Relaxed structures: Ba2Zn2SiSn

In Ba2Zn2SiSn, every Sn atom was replaced by Ge, In or Pb. Each began in the structure of Ba2Zn2SiSn, and the atoms and the lattice relaxed within its symmetry.

Ba2Zn2SiSn (P-6m2), relaxed in LDA (VASP):
{"group": "P-6m2", "cell": {"a": 4.438, "c": 9.646}, "sites": [["Ba", "2g", 0, 0, 0.2385], ["Si", "1e", "2/3", "1/3", 0], ["Sn", "1d", "1/3", "2/3", 0.5], ["Zn", "1c", "1/3", "2/3", 0], ["Zn", "1f", "2/3", "1/3", 0.5]]}

Ba2Zn2SiSn (P-6m2), relaxed in mBEEF (VASP):
{"group": "P-6m2", "cell": {"a": 4.542, "c": 10.05}, "sites": [["Ba", "2g", 0, 0, 0.2385], ["Si", "1e", "2/3", "1/3", 0], ["Sn", "1d", "1/3", "2/3", 0.5], ["Zn", "1c", "1/3", "2/3", 0], ["Zn", "1f", "2/3", "1/3", 0.5]]}

Ba2Zn2SiSn (P-6m2), relaxed in HSE06 (our DFT code):
{"group": "P-6m2", "cell": {"a": 4.573, "c": 9.82}, "sites": [["Ba", "2g", 0, 0, 0.2408], ["Si", "1e", "2/3", "1/3", 0], ["Sn", "1d", "1/3", "2/3", 0.5], ["Zn", "1c", "1/3", "2/3", 0], ["Zn", "1f", "2/3", "1/3", 0.5]]}

Ba2Zn2SiSn (P-6m2), relaxed in vdW-DF (SIESTA):
{"group": "P-6m2", "cell": {"a": 4.715, "c": 9.835}, "sites": [["Ba", "2g", 0, 0, 0.2403], ["Si", "1e", "2/3", "1/3", 0], ["Sn", "1d", "1/3", "2/3", 0.5], ["Zn", "1c", "1/3", "2/3", 0], ["Zn", "1f", "2/3", "1/3", 0.5]]}

Ba2Zn2SiGe (P-6m2), relaxed in LDA (VASP):
{"group": "P-6m2", "cell": {"a": 4.29, "c": 9.586}, "sites": [["Ba", "2g", 0, 0, 0.2478], ["Ge", "1d", "1/3", "2/3", 0.5], ["Si", "1e", "2/3", "1/3", 0], ["Zn", "1c", "1/3", "2/3", 0], ["Zn", "1f", "2/3", "1/3", 0.5]]}

Ba2Zn2SiGe (P-6m2), relaxed in mBEEF (VASP):
{"group": "P-6m2", "cell": {"a": 4.409, "c": 9.773}, "sites": [["Ba", "2g", 0, 0, 0.2471], ["Ge", "1d", "1/3", "2/3", 0.5], ["Si", "1e", "2/3", "1/3", 0], ["Zn", "1c", "1/3", "2/3", 0], ["Zn", "1f", "2/3", "1/3", 0.5]]}

Ba2Zn2SiGe (P-6m2), relaxed in HSE06 (our DFT code):
{"group": "P-6m2", "cell": {"a": 4.435, "c": 9.712}, "sites": [["Ba", "2g", 0, 0, 0.2486], ["Ge", "1d", "1/3", "2/3", 0.5], ["Si", "1e", "2/3", "1/3", 0], ["Zn", "1c", "1/3", "2/3", 0], ["Zn", "1f", "2/3", "1/3", 0.5]]}

Ba2Zn2SiIn (P-6m2), relaxed in PBEsol (our DFT code):
{"group": "P-6m2", "cell": {"a": 4.454, "c": 9.959}, "sites": [["Ba", "2g", 0, 0, 0.2347], ["In", "1d", "1/3", "2/3", 0.5], ["Si", "1e", "2/3", "1/3", 0], ["Zn", "1c", "1/3", "2/3", 0], ["Zn", "1f", "2/3", "1/3", 0.5]]}

Ba2Zn2SiIn (P-6m2), relaxed in LDA (VASP):
{"group": "P-6m2", "cell": {"a": 4.399, "c": 9.842}, "sites": [["Ba", "2g", 0, 0, 0.2354], ["In", "1d", "1/3", "2/3", 0.5], ["Si", "1e", "2/3", "1/3", 0], ["Zn", "1c", "1/3", "2/3", 0], ["Zn", "1f", "2/3", "1/3", 0.5]]}

Ba2Zn2SiIn (P-6m2), relaxed in mBEEF (VASP):
{"group": "P-6m2", "cell": {"a": 4.531, "c": 10.227}, "sites": [["Ba", "2g", 0, 0, 0.2342], ["In", "1d", "1/3", "2/3", 0.5], ["Si", "1e", "2/3", "1/3", 0], ["Zn", "1c", "1/3", "2/3", 0], ["Zn", "1f", "2/3", "1/3", 0.5]]}

Ba2Zn2SiIn (P-6m2), relaxed in HSE06 (our DFT code):
{"group": "P-6m2", "cell": {"a": 4.533, "c": 10.206}, "sites": [["Ba", "2g", 0, 0, 0.2329], ["In", "1d", "1/3", "2/3", 0.5], ["Si", "1e", "2/3", "1/3", 0], ["Zn", "1c", "1/3", "2/3", 0], ["Zn", "1f", "2/3", "1/3", 0.5]]}

Ba2Zn2SiPb (P-6m2), relaxed in PBEsol (our DFT code):
{"group": "P-6m2", "cell": {"a": 4.536, "c": 9.737}, "sites": [["Ba", "2g", 0, 0, 0.2364], ["Pb", "1d", "1/3", "2/3", 0.5], ["Si", "1e", "2/3", "1/3", 0], ["Zn", "1c", "1/3", "2/3", 0], ["Zn", "1f", "2/3", "1/3", 0.5]]}

Ba2Zn2SiPb (P-6m2), relaxed in LDA (VASP):
{"group": "P-6m2", "cell": {"a": 4.488, "c": 9.647}, "sites": [["Ba", "2g", 0, 0, 0.2361], ["Pb", "1d", "1/3", "2/3", 0.5], ["Si", "1e", "2/3", "1/3", 0], ["Zn", "1c", "1/3", "2/3", 0], ["Zn", "1f", "2/3", "1/3", 0.5]]}

Ba2Zn2SiPb (P-6m2), relaxed in mBEEF (VASP):
{"group": "P-6m2", "cell": {"a": 4.586, "c": 10.074}, "sites": [["Ba", "2g", 0, 0, 0.2364], ["Pb", "1d", "1/3", "2/3", 0.5], ["Si", "1e", "2/3", "1/3", 0], ["Zn", "1c", "1/3", "2/3", 0], ["Zn", "1f", "2/3", "1/3", 0.5]]}

Ba2Zn2SiPb (P-6m2), relaxed in HSE06 (our DFT code):
{"group": "P-6m2", "cell": {"a": 4.617, "c": 9.831}, "sites": [["Ba", "2g", 0, 0, 0.2389], ["Pb", "1d", "1/3", "2/3", 0.5], ["Si", "1e", "2/3", "1/3", 0], ["Zn", "1c", "1/3", "2/3", 0], ["Zn", "1f", "2/3", "1/3", 0.5]]}

Ba2Zn2SiPb (P-6m2), relaxed in vdW-DF (SIESTA):
{"group": "P-6m2", "cell": {"a": 4.792, "c": 9.815}, "sites": [["Ba", "2g", 0, 0, 0.2378], ["Pb", "1d", "1/3", "2/3", 0.5], ["Si", "1e", "2/3", "1/3", 0], ["Zn", "1c", "1/3", "2/3", 0], ["Zn", "1f", "2/3", "1/3", 0.5]]}

Ba2Zn2SiGe (P-6m2), held on the lattice of Ba2Zn2SiSn, relaxed in r2SCAN (our DFT code):
{"group": "P-6m2", "cell": {"a": 4.525, "c": 9.948}, "sites": [["Ba", "2g", 0, 0, 0.2486], ["Ge", "1d", "1/3", "2/3", 0.5], ["Si", "1e", "2/3", "1/3", 0], ["Zn", "1c", "1/3", "2/3", 0], ["Zn", "1f", "2/3", "1/3", 0.5]]}

Ba2Zn2SiGe (P-6m2), held on the lattice of Ba2Zn2SiSn, relaxed in PBEsol (our DFT code):
{"group": "P-6m2", "cell": {"a": 4.483, "c": 9.738}, "sites": [["Ba", "2g", 0, 0, 0.2477], ["Ge", "1d", "1/3", "2/3", 0.5], ["Si", "1e", "2/3", "1/3", 0], ["Zn", "1c", "1/3", "2/3", 0], ["Zn", "1f", "2/3", "1/3", 0.5]]}

Ba2Zn2SiGe (P-6m2), held on the lattice of Ba2Zn2SiSn, relaxed in LDA (VASP):
{"group": "P-6m2", "cell": {"a": 4.438, "c": 9.646}, "sites": [["Ba", "2g", 0, 0, 0.2479], ["Ge", "1d", "1/3", "2/3", 0.5], ["Si", "1e", "2/3", "1/3", 0], ["Zn", "1c", "1/3", "2/3", 0], ["Zn", "1f", "2/3", "1/3", 0.5]]}

Ba2Zn2SiGe (P-6m2), held on the lattice of Ba2Zn2SiSn, relaxed in mBEEF (VASP):
{"group": "P-6m2", "cell": {"a": 4.542, "c": 10.05}, "sites": [["Ba", "2g", 0, 0, 0.2469], ["Ge", "1d", "1/3", "2/3", 0.5], ["Si", "1e", "2/3", "1/3", 0], ["Zn", "1c", "1/3", "2/3", 0], ["Zn", "1f", "2/3", "1/3", 0.5]]}

Ba2Zn2SiGe (P-6m2), held on the lattice of Ba2Zn2SiSn, relaxed in HSE06 (our DFT code):
{"group": "P-6m2", "cell": {"a": 4.573, "c": 9.819}, "sites": [["Ba", "2g", 0, 0, 0.2486], ["Ge", "1d", "1/3", "2/3", 0.5], ["Si", "1e", "2/3", "1/3", 0], ["Zn", "1c", "1/3", "2/3", 0], ["Zn", "1f", "2/3", "1/3", 0.5]]}
